Cubic In2Ge2S7 from first principles

In2Ge2S7 was derived from In2Ge2O7 (Fd-3m) by replacing O by S.

How was it computed?
VASP relaxed the cell in r2SCAN, with PBE PAW potentials (S, Ge_d, In_d), a 520 eV cutoff, Gaussian smearing of 0.1 eV. A copy was also relaxed with PBEsol (VASP) and the machine-learned potential SevenNet-0.

Computing times, on virtual CPUs of a shared AMD EPYC server
Method | k-points | One run
r2SCAN (VASP) | 5×5×5 | 4.4 min on 8 CPUs
PBEsol (VASP) | 5×5×5 | 4 min on 4 CPUs
HSE06 (VASP) | 3×3×3 | 41 min on 16 CPUs
SevenNet-0 | n/a | under 1 s on 1 CPU
One run is the wall time to compute the 22-atom cell from scratch, at fixed geometry with those k-points, plus any analysis of its bands, orbitals and charges, which differs between methods.

A machine-learned potential finds that this structure, once disturbed, distorts and gains at least 194 meV per atom. The formation energy's elemental references include the S8 molecule.

Where are the atoms?
The crystal is cubic, Fd-3m (No. 227, origin choice 1), with a = 12.172 Å. Its sites are S 8a (0, 0, 0), 48f (0, 0, 0.2906); Ge 16d (0.1250, 0.1250, 0.6250); In 16c (0.1250, 0.1250, 0.1250). In has 8 S at 2.64 to 2.95 Å; Ge has 6 S at 2.38 Å.

What does the calculation predict?
Property | Method and value
Formation energy (eV/atom) | r2SCAN gives −0.223, PBEsol gives −0.177, SevenNet-0 gives −0.219
Volume per atom (Å³) | r2SCAN gives 20.49, PBEsol gives 20.29, SevenNet-0 gives 20.76
Bulk modulus (GPa) | SevenNet-0 gives 85

It has no band gap in r2SCAN.

What is known of its stability?
At 0 K, SevenNet-0 finds a vibration that is very soft or unstable.